Relaxed structures: SiGeN2O

Biaxial strain was applied to SiGeN2O in the (100) plane. Positive strain is tensile. Indices refer to the conventional cell of the ordered crystal (P21). The atoms and the rest of the lattice relaxed, so that the only stress is the imposed one.

SiGeN2O (P21), -1% biaxial strain in the (100) plane, relaxed in PBEsol (VASP):
{"group": "P2_1", "cell": {"a": 5.336, "b": 4.938, "c": 5.391, "beta": 116.44}, "sites": [["Ge", "2a", 0.3217, 0.7262, 0.9766], ["N", "2a", 0.0765, 0.8855, 0.6512], ["N", "2a", 0.3284, 0.3667, 0.91], ["O", "2a", 0.2243, 0.8013, 0.241], ["Si", "2a", 0.0201, 0.2275, 0.6658]]}

SiGeN2O (P21), +1% biaxial strain in the (100) plane, relaxed in PBEsol (VASP):
{"group": "P2_1", "cell": {"a": 5.353, "b": 5.037, "c": 5.444, "beta": 116.91}, "sites": [["Ge", "2a", 0.0248, 0.774, 0.6756], ["N", "2a", 0.095, 0.1282, 0.6675], ["N", "2a", 0.3501, 0.6086, 0.9167], ["O", "2a", 0.2315, 0.2097, 0.2126], ["Si", "2a", 0.331, 0.2723, 0.9754]]}

SiGeN2O (P21), +2% biaxial strain in the (100) plane, relaxed in PBEsol (VASP):
{"group": "P2_1", "cell": {"a": 5.333, "b": 5.087, "c": 5.498, "beta": 117.15}, "sites": [["Ge", "2a", 0.0256, 0.7739, 0.6744], ["N", "2a", 0.0972, 0.1259, 0.6656], ["N", "2a", 0.3511, 0.6056, 0.9135], ["O", "2a", 0.2261, 0.2153, 0.2065], ["Si", "2a", 0.3293, 0.2721, 0.9731]]}

SiGeN2O (P21), +2% biaxial strain in the (100) plane, other dimensions held, relaxed in PBEsol (VASP):
{"group": "P2_1", "cell": {"a": 5.394, "b": 5.087, "c": 5.498, "beta": 117.16}, "sites": [["Ge", "2a", 0.0274, 0.7734, 0.6762], ["N", "2a", 0.1004, 0.1248, 0.6649], ["N", "2a", 0.3528, 0.6052, 0.9115], ["O", "2a", 0.2202, 0.2176, 0.2016], ["Si", "2a", 0.3298, 0.2718, 0.9728]]}
